InAl5As2Sb4 (P3m1)

This crystal was derived from InGa5As2Sb4 (P3m1; itself made from GaSb by substitution) by replacing Ga by Al.

How was it computed?
VASP relaxed the cell in r2SCAN, with PBE PAW potentials (Al, As, In_d, Sb), a 520 eV cutoff, Gaussian smearing of 0.1 eV. That geometry also served for the hybrid HSE06 (VASP). A copy was also relaxed with PBEsol (GPAW).

Computing times, on virtual CPUs of a shared Intel Xeon server
Method | k-points | One run
r2SCAN (VASP) | 7×7×1 | not given
r2SCAN (GPAW) | 7×7×1 | 4.5 min on 8 CPUs
PBEsol (GPAW) | 7×7×1 | 3.8 min on 2 CPUs
LAK (VASP) | 7×7×1 | not given
HSE06 (VASP) | 4×4×1 | not given
One run is the wall time to compute the 12-atom cell from scratch, at fixed geometry with those k-points, plus any analysis of its bands, orbitals and charges, which differs between methods.

Where are the atoms?
The crystal is trigonal, P3m1 (No. 156), with a = 4.306 Å, c = 21.068 Å. Its sites are Al 1a (0, 0, 0.9935), 1b (1/3, 2/3, 0.8427), 1c (2/3, 1/3, 0.6717), 1b (1/3, 2/3, 0.3349), 1c (2/3, 1/3, 0.1642); As 1b (1/3, 2/3, 0.9599), 1b (1/3, 2/3, 0.4511); In 1a (0, 0, 0.4939); Sb 1c (2/3, 1/3, 0.7985), 1a (0, 0, 0.6282), 1c (2/3, 1/3, 0.2910), 1a (0, 0, 0.1203).

What is known of its stability?
At 0 K, the machine-learned potential PET-MAD-S 1.6 finds no imaginary vibration in a supercell of 48 atoms.

What does the calculation predict?
Band gap (eV): r2SCAN gives 0.70, HSE06 gives 1.03, PBEsol gives 0.34
Formation energy (eV/atom): r2SCAN gives −0.327, PBEsol gives −0.178
Volume per atom (Å³): r2SCAN gives 28.20, PBEsol gives 27.84
Harmonic-mean electron mass (m_e): r2SCAN gives 0.104, PBEsol gives 0.065
Harmonic-mean hole mass (m_e): r2SCAN gives 0.19, PBEsol gives 0.14

In r2SCAN the gap is direct; the valence edge is mainly Sb p; the conduction edge is mainly As s and Al s.